Relaxed structures: ScHf5Si4

One point defect at a time was put into ScHf5Si4: Si vacancy; Hf vacancy (6-fold site). The perfect cell has 40 atoms. Its lattice was held, and the atoms relaxed.

ScHf5Si4 (P4/m), relaxed in r2SCAN:
{"group": "P4/m", "cell": {"a": 7.009, "c": 3.681}, "sites": [["Hf", "1c", 0.5, 0.5, 0], ["Hf", "4k", 0.1757, 0.6687, 0.5], ["Sc", "1a", 0, 0, 0], ["Si", "4j", 0.1235, 0.3758, 0]]}

ScHf5Si4 (P4/m), relaxed in PBEsol:
{"group": "P4/m", "cell": {"a": 6.985, "c": 3.623}, "sites": [["Hf", "1c", 0.5, 0.5, 0], ["Hf", "4k", 0.1766, 0.6696, 0.5], ["Sc", "1a", 0, 0, 0], ["Si", "4j", 0.1231, 0.3755, 0]]}

A neutral Si vacancy in ScHf5Si4 (P4/m), 40-atom cell, relaxed in r2SCAN:
39
Lattice="-7.0093 7.0093 0 -7.0093 -7.0093 0 -7.0093 0 7.3622" pbc="T T T"
Si -7.875 -4.391 0
Hf -10.492 -3.488 0
Hf -3.521 -3.506 0
Si -6.149 -2.637 0
Si -9.655 -0.871 0
Si -2.613 -0.873 0
Sc -7.004 -0.001 0
Si -11.389 0.843 0
Si -4.369 0.894 0
Si -7.869 2.668 0
Sc -6.982 6.981 0
Hf -9.321 -5.786 1.836
Hf -8.241 -2.326 1.845
Hf -4.691 -1.228 1.836
Hf -9.336 1.23 1.833
Hf -12.786 2.315 1.842
Hf -5.79 2.337 1.817
Hf -11.667 -1.216 1.868
Hf -8.274 4.673 1.857
Hf -10.515 -3.502 3.671
Si -13.158 -2.633 3.65
Si -16.649 -0.866 3.676
Si -9.639 -0.866 3.686
Sc -14.014 0 3.68
Sc -7.005 0 3.682
Si -11.39 0.873 3.694
Si -4.381 0.873 3.668
Si -14.892 2.627 3.683
Si -7.883 2.627 3.68
Hf -10.515 3.508 3.691
Si -13.158 4.376 3.712
Hf -12.786 -4.695 5.52
Hf -15.251 -2.326 5.517
Hf -8.274 -2.336 5.505
Hf -11.7 -1.228 5.526
Hf -16.345 1.23 5.529
Hf -9.321 1.223 5.526
Hf -12.799 2.337 5.545
Hf -11.667 5.793 5.494

A neutral Si vacancy in ScHf5Si4 (P4/m), 40-atom cell, relaxed in PBEsol:
39
Lattice="-6.9848 6.9848 0 -6.9848 -6.9848 0 -6.9848 0 7.2469" pbc="T T T"
Si -7.846 -4.377 0
Hf -10.459 -3.477 0
Hf -3.505 -3.494 0
Si -6.13 -2.627 0
Si -9.622 -0.867 0
Si -2.604 -0.862 0
Sc -6.98 0 0
Si -11.351 0.836 0
Si -4.353 0.886 0
Si -7.832 2.659 0
Sc -6.96 6.958 0
Hf -9.284 -5.759 1.811
Hf -8.219 -2.312 1.814
Hf -11.643 -1.232 1.833
Hf -4.678 -1.228 1.802
Hf -9.298 1.23 1.802
Hf -12.738 2.299 1.81
Hf -5.76 2.334 1.788
Hf -8.238 4.666 1.822
Hf -10.477 -3.489 3.621
Si -13.115 -2.622 3.603
Si -16.593 -0.86 3.62
Si -9.608 -0.86 3.627
Sc -13.965 0.001 3.629
Sc -6.98 0.001 3.618
Si -11.353 0.864 3.634
Si -4.368 0.864 3.612
Si -14.837 2.617 3.629
Si -7.852 2.617 3.618
Hf -10.477 3.496 3.626
Si -13.115 4.363 3.643
Hf -12.738 -4.686 5.437
Hf -15.204 -2.312 5.433
Hf -8.238 -2.319 5.424
Hf -11.663 -1.228 5.445
Hf -16.283 1.23 5.445
Hf -9.284 1.226 5.436
Hf -11.643 5.753 5.414
Hf -12.745 2.334 5.459

A neutral Hf vacancy (6-fold site) in ScHf5Si4 (P4/m), 40-atom cell, relaxed in r2SCAN:
39
Lattice="-7.0093 7.0093 0 -7.0093 -7.0093 0 -7.0093 0 7.3622" pbc="T T T"
Si -9.65 -0.866 0.001
Si -2.634 -0.868 0.024
Si -11.386 0.868 0.013
Si -7.889 2.649 0.022
Hf -10.52 3.508 0.013
Si -6.146 4.36 0.006
Sc -7.008 6.999 0.001
Hf -9.324 -5.773 1.843
Hf -8.227 -2.313 1.826
Hf -11.71 -1.228 1.844
Hf -4.701 -1.228 1.837
Hf -9.324 1.236 1.838
Hf -12.785 2.317 1.826
Hf -5.776 2.317 1.855
Hf -8.227 4.697 1.855
Si -7.889 -4.361 3.659
Hf -10.52 -3.502 3.668
Si -13.152 -2.635 3.686
Si -9.644 -0.868 3.658
Sc -14.002 0.029 3.723
Sc -7.008 -0.011 3.68
Si -11.378 0.876 3.717
Si -4.377 0.868 3.668
Si -7.875 2.63 3.684
Hf -10.534 3.491 3.709
Si -13.155 4.36 3.675
Si -9.65 6.143 3.681
Hf -12.785 -4.687 5.522
Hf -15.258 -2.31 5.522
Hf -8.243 -2.336 5.522
Hf -11.655 -1.268 5.522
Hf -9.301 1.188 5.522
Hf -16.359 1.252 5.522
Hf -11.719 5.796 5.522
Sc -14.002 0.029 7.32
Si -11.378 0.876 7.327
Hf -10.534 3.491 7.335
Si -14.885 -4.379 7.359
Si -13.152 -2.635 7.358

A neutral Hf vacancy (6-fold site) in ScHf5Si4 (P4/m), 40-atom cell, relaxed in PBEsol:
39
Lattice="-6.9848 6.9848 0 -6.9848 -6.9848 0 -6.9848 0 7.2469" pbc="T T T"
Si -9.611 -0.86 0.004
Si -2.628 -0.855 0.029
Si -11.347 0.861 0.014
Si -7.849 2.629 0.007
Hf -10.482 3.496 0.013
Sc -6.984 6.974 -0.001
Hf -9.29 -5.742 1.815
Hf -8.201 -2.304 1.807
Hf -11.679 -1.23 1.812
Hf -4.694 -1.23 1.811
Hf -9.29 1.243 1.808
Hf -12.733 2.302 1.801
Hf -5.748 2.302 1.823
Hf -8.201 4.681 1.817
Si -7.849 -4.356 3.616
Hf -10.482 -3.489 3.611
Si -13.108 -2.624 3.627
Si -16.596 -0.86 3.62
Si -9.613 -0.855 3.595
Sc -6.984 -0.011 3.624
Si -4.362 0.861 3.61
Si -7.843 2.619 3.624
Si -13.103 4.336 3.635
Sc -13.959 0.019 3.664
Si -11.357 0.885 3.687
Hf -10.487 3.483 3.653
Hf -12.733 -4.679 5.435
Hf -15.211 -2.298 5.435
Hf -8.238 -2.308 5.435
Hf -11.619 -1.275 5.435
Hf -16.299 1.25 5.435
Hf -9.26 1.198 5.435
Hf -11.677 5.768 5.435
Si -14.828 -4.366 7.246
Si -13.108 -2.624 7.244
Sc -13.959 0.019 7.207
Si -11.357 0.885 7.183
Hf -10.487 3.483 7.218
Si -13.103 4.336 7.235
